Relaxed structures: Mo2S2SeTe

In a sheet of Mo2S2SeTe, every Mo atom was replaced by V, Zr, Sn or Re. Each began in the structure of Mo2S2SeTe, and the atoms and the in-plane lattice relaxed within its symmetry.

A sheet of Mo2S2SeTe, relaxed in LDA (SIESTA):
6
Lattice="5.6246 0 0 0 3.2564 0 0 0 16.4537" pbc="T T F"
S 3.754 0 6.537
S 0.931 1.628 6.507
Mo 0.017 0 8.024
Mo 2.795 1.628 8.016
Se 0.939 1.628 9.724
Te 3.751 0 9.954

A sheet of V2S2SeTe, spin-polarized, relaxed in PBE (VASP):
6
Lattice="5.7499 0 0 0 3.3173 0 0 0 16.3608" pbc="T T F"
S 0.958 1.659 6.538
S 3.835 0 6.608
V 0.026 0 7.945
V 2.844 1.659 7.933
Se 0.957 1.659 9.598
Te 3.837 0 9.849

A sheet of V2S2SeTe, spin-polarized, relaxed in LDA (SIESTA):
6
Lattice="5.654 0 0 0 3.2395 0 0 0 16.3608" pbc="T T F"
S 0.941 1.62 6.549
S 3.772 0 6.615
V 0.02 0 7.939
V 2.796 1.62 7.922
Se 0.943 1.62 9.595
Te 3.779 0 9.851

A sheet of Zr2S2SeTe, relaxed in PBE (VASP):
6
Lattice="6.3956 0 0 0 3.6835 0 0 0 16.552" pbc="T T F"
S 1.07 1.842 6.544
S 4.286 0 6.606
Zr 3.172 1.842 7.978
Zr 0.024 0 8.058
Se 1.059 1.842 9.783
Te 4.246 0 10.041

A sheet of Zr2S2SeTe, relaxed in LDA (SIESTA):
6
Lattice="6.3614 0 0 0 3.4769 0 0 0 16.552" pbc="T T F"
S 1.095 1.738 6.517
S 4.28 0 6.602
Zr 6.344 0 8.028
Zr 3.091 1.738 7.984
Se 1.066 1.738 9.774
Te 4.268 0 10.104

A sheet of Sn2S2SeTe, relaxed in PBE (VASP) (doubtful: the cells may differ in a second way, such as a distortion that only some of them made, so their differences needn't come from the stated change):
6
Lattice="6.7072 0 0 0 3.8107 0 0 0 16.511" pbc="T T F"
S 2.96 0 6.587
S 6.348 1.905 6.624
Sn 4.066 1.905 8.02
Sn 0.755 0 8.072
Se 1.887 1.905 9.65
Te 5.223 0 9.94

A sheet of Sn2S2SeTe, relaxed in LDA (SIESTA) (doubtful: the cells may differ in a second way, such as a distortion that only some of them made, so their differences needn't come from the stated change):
6
Lattice="6.5982 0 0 0 3.7438 0 0 0 16.511" pbc="T T F"
S 2.9 0 6.581
S 6.249 1.872 6.623
Sn 4.001 1.872 8.011
Sn 0.742 0 8.084
Se 1.867 1.872 9.663
Te 5.135 0 9.932

A sheet of Re2S2SeTe, relaxed in PBE (VASP):
6
Lattice="5.835 0 0 0 3.1372 0 0 0 16.4291" pbc="T T F"
S 3.835 0 6.345
S 1 1.569 6.66
Re 5.527 0 8.012
Re 3.146 1.569 7.97
Se 1.057 1.569 9.52
Te 3.912 0 10.156

A sheet of Re2S2SeTe, relaxed in LDA (SIESTA):
6
Lattice="5.7117 0 0 0 3.0881 0 0 0 16.4291" pbc="T T F"
S 3.751 0 6.33
S 0.972 1.544 6.649
Re 5.4 0 8.006
Re 3.085 1.544 7.951
Se 1.041 1.544 9.544
Te 3.837 0 10.183

A sheet of Zr2S2SeTe, held on the lattice of Mo2S2SeTe, relaxed in PBE (VASP):
6
Lattice="5.7151 0 0 0 3.3086 0 0 0 16.4537" pbc="T T F"
S 3.824 0 6.362
S 0.96 1.654 6.36
Zr 2.848 1.654 7.931
Zr 0.005 0 7.981
Se 0.941 1.654 9.881
Te 3.805 0 10.247

A sheet of Zr2S2SeTe, held on the lattice of Mo2S2SeTe, relaxed in LDA (SIESTA):
6
Lattice="5.625 0 0 0 3.2565 0 0 0 16.4537" pbc="T T F"
S 3.762 0 6.361
S 0.944 1.628 6.367
Zr 2.811 1.628 7.928
Zr 0.003 0 7.974
Se 0.925 1.628 9.888
Te 3.742 0 10.243
